Relaxed structures: KLaS2

In KLaS2, every S atom was replaced by O or Te. Each began in the structure of KLaS2, and the atoms and the lattice relaxed within its symmetry.

KLaS2 (R-3m), relaxed in rSCAN (VASP):
{"group": "R-3m", "cell": {"a": 4.284, "c": 21.921}, "sites": [["K", "3b", 0, 0, 0.5], ["La", "3a", 0, 0, 0], ["S", "6c", 0, 0, 0.2634]]}

KLaS2 (R-3m), relaxed in PBEsol+D3(BJ) (SIESTA):
{"group": "R-3m", "cell": {"a": 4.204, "c": 21.287}, "sites": [["K", "3b", 0, 0, 0.5], ["La", "3a", 0, 0, 0], ["S", "6c", 0, 0, 0.2614]]}

KLaO2 (R-3m), relaxed in PBEsol (VASP):
{"group": "R-3m", "cell": {"a": 3.69, "c": 18.527}, "sites": [["K", "3b", 0, 0, 0.5], ["La", "3a", 0, 0, 0], ["O", "6c", 0, 0, 0.2693]]}

KLaO2 (R-3m), relaxed in rSCAN (VASP):
{"group": "R-3m", "cell": {"a": 3.708, "c": 18.601}, "sites": [["K", "3b", 0, 0, 0.5], ["La", "3a", 0, 0, 0], ["O", "6c", 0, 0, 0.2689]]}

KLaTe2 (R-3m), relaxed in PBEsol (VASP):
{"group": "R-3m", "cell": {"a": 4.646, "c": 24.192}, "sites": [["K", "3b", 0, 0, 0.5], ["La", "3a", 0, 0, 0], ["Te", "6c", 0, 0, 0.2608]]}

KLaTe2 (R-3m), relaxed in rSCAN (VASP):
{"group": "R-3m", "cell": {"a": 4.716, "c": 24.486}, "sites": [["K", "3b", 0, 0, 0.5], ["La", "3a", 0, 0, 0], ["Te", "6c", 0, 0, 0.2607]]}

KLaTe2 (R-3m), relaxed in PBEsol+D3(BJ) (SIESTA):
{"group": "R-3m", "cell": {"a": 4.571, "c": 23.591}, "sites": [["K", "3b", 0, 0, 0.5], ["La", "3a", 0, 0, 0], ["Te", "6c", 0, 0, 0.2578]]}
